Computed properties of Na2CaSe2 (Ibam)

This crystal was derived from Na2ZnSe2 (Ibam) by replacing Zn by Ca.

Method
We optimised the atoms and lattice with plane-wave PBEsol in VASP, keeping the symmetry. We then ran the hybrid PBE0@PBE (GPAW) and mBJ (VASP) on the result. For comparison we relaxed it with the machine-learned potential PET-OMat-S+D3(BJ).

Computing times, on virtual CPUs of a shared Intel Xeon server
Method | k-points | One run
PBEsol (VASP) | 6×6×6 | not given
mBJ (VASP) | 6×6×6 | not given
PBE0@PBE (GPAW) | 3×3×3 | 2.4 min on 4 CPUs
PET-OMat-S+D3(BJ) | n/a | under 1 s on 1 CPU
One run is the wall time to compute the 10-atom cell from scratch, at fixed geometry with those k-points, plus any analysis of its bands, orbitals and charges, which differs between methods.

The cell's proportions changed by 32% as it relaxed. A machine-learned potential finds that this structure, once disturbed, distorts and gains at least 26 meV per atom.

Properties
Property | Method and value
Band gap (eV) | PBEsol gives 2.06, PBE0@PBE gives 3.66, mBJ gives 4.10
Formation energy (eV/atom) | PBEsol gives −1.270, PET-OMat-S+D3(BJ) gives −1.310
Volume per atom (Å³) | PBEsol gives 29.58, PET-OMat-S+D3(BJ) gives 28.78
Harmonic-mean electron mass (m_e) | PBEsol gives 0.270, mBJ gives 0.422
Long-wavelength refractive index | PBEsol gives 2.04
Highest TO phonon at Γ (cm⁻¹) | PBEsol gives 271, PET-OMat-S+D3(BJ) gives 280

In PBEsol the gap is direct; the valence edge is mainly Se p; the conduction edge is mainly Se s and Na s.

Stability
At 0 K, PBEsol finds it unstable, with imaginary vibration at the zone centre (down to 77i cm⁻¹).

Structure
Orthorhombic, Ibam (No. 72), with a = 7.589 Å, b = 10.641 Å, c = 7.325 Å
Na 8j (0.110, 0.3572, 0)
Ca 4a (0, 0, 1/4)
Se 8j (0.237, 0.1086, 0)

Na has 3 Se at 2.82 to 2.92 Å; Ca has 4 Se at 2.82 Å.